Computed properties of LiIrS2 (P3m1)

This crystal was built from HIrS2 (P3m1) by replacing H by Li.

Method
The geometry is from HSE06 (VASP, 520 eV cutoff) under symmetry constraints. Single-point runs followed with G0W0@r2SCAN (VASP). Values from r2SCAN (VASP) follow a separate relaxation.

Computing times, on virtual CPUs of a shared Intel Xeon server
Method | k-points | One run
HSE06 (VASP) | 6×6×4 | not given
r2SCAN (VASP) | 8×8×5 | not given
rSCAN (Quantum ESPRESSO) | 8×8×5 | 3.7 min on 1 CPU
TASK (VASP) | 8×8×5 | not given
DSH (VASP) | 4×4×3 | not given
G0W0@r2SCAN (VASP) | 5×5×3 | not given
evGW0@r2SCAN (VASP) | 4×4×2 | not given
One run is the wall time to compute the 4-atom cell from scratch, at fixed geometry with those k-points, plus any analysis of its bands, orbitals and charges, which differs between methods. One run of DSH (VASP) leaves out the run for its permittivity. Semilocal runs correct the energies, forces and stresses of HSE06 (VASP) for a coarse k-mesh, and a single run's time leaves them out.

The G0W0@r2SCAN k-mesh misses a band edge, which was reached by a step of 0.22 eV along the r2SCAN bands. Spin-orbit coupling is left out of the properties listed below, though the crystal holds Ir. The formation energy's elemental references include the S8 molecule.

Structure
data_LiIrS2
_symmetry_space_group_name_H-M 'P3m1'
_symmetry_Int_Tables_number 156
_cell_length_a 3.616
_cell_length_b 3.616
_cell_length_c 6.042
_cell_angle_alpha 90
_cell_angle_beta 90
_cell_angle_gamma 120
loop_
_atom_site_label
_atom_site_fract_x
_atom_site_fract_y
_atom_site_fract_z
Li1 0.3333 0.6667 0.537
S1 0.3333 0.6667 0.1427
S2 0.6667 0.3333 0.7562
Ir1 0 0 0.9539

Li has 4 S at 2.38 to 2.47 Å; Ir has 6 S at 2.38 to 2.41 Å.

Properties
Property | HSE06 | G0W0@r2SCAN | r2SCAN
Band gap (eV) | 2.36 | 2.13 | 1.48
Formation energy (eV/atom) | −0.856 | n/a | −0.834
Volume per atom (Å³) | 17.11 | n/a | 17.22
Harmonic-mean electron mass (m_e) | n/a | n/a | 0.514
Harmonic-mean hole mass (m_e) | n/a | n/a | 0.99

In HSE06 the gap is indirect. The self-consistent evGW0@r2SCAN in the program VASP gives a band gap of 2.18 eV.

Stability
At 0 K, PBEsol in the program Quantum ESPRESSO finds no imaginary vibration at the zone centre, though the machine-learned potential PET-OMat-S finds it unstable against strain.